Trigonal TaSn2S5Se from first principles

TaSn2S5Se was modelled from NbSn2S5Se (P3m1; itself made from SnS2 by substitution) by replacing Nb by Ta.

Method
Structure relaxed by r2SCAN+D3(BJ) in the program VASP. Relaxed separately: PBE+D3(BJ) (VASP).

Computing times, on virtual CPUs of a shared server
Method | k-points | One run
r2SCAN+D3(BJ) (VASP) | 9×9×2 | not given
r2SCAN+D3(BJ) (GPAW) | 9×9×2 | 3.1 min on 8 CPUs
PBE+D3(BJ) (VASP) | 9×9×2 | not given
r2SCAN+rVV10 (VASP) | 9×9×2 | not given
One run is the wall time to compute the 9-atom cell from scratch, at fixed geometry with those k-points, plus any analysis of its bands, orbitals and charges, which differs between methods.

The density of states is a broadened average over interpolated bands, and can be 20% or more from the value at the Fermi level itself. The formation energy's elemental references include the S8 molecule.

Properties
Formation energy (eV/atom): r2SCAN+D3(BJ) gives −0.724, PBE+D3(BJ) gives −0.648
Volume per atom (Å³): r2SCAN+D3(BJ) gives 22.24, PBE+D3(BJ) gives 21.64
Density of states at E_F (states/eV per atom): r2SCAN+D3(BJ) gives 0.24, PBE+D3(BJ) gives 0.24

It has no band gap in r2SCAN+D3(BJ), and the states at the Fermi level are mainly Ta d.

Structure
The crystal is trigonal, P3m1 (No. 156), with a = 3.592 Å, c = 17.912 Å. Its sites are S 1b (1/3, 2/3, 0.0799), 1c (2/3, 1/3, 0.2433), 1b (1/3, 2/3, 0.4092), 1b (1/3, 2/3, 0.7590), 1c (2/3, 1/3, 0.9218); Se 1c (2/3, 1/3, 0.5840); Ta 1a (0, 0, 0.0008); Sn 1a (0, 0, 0.3262), 1a (0, 0, 0.6757).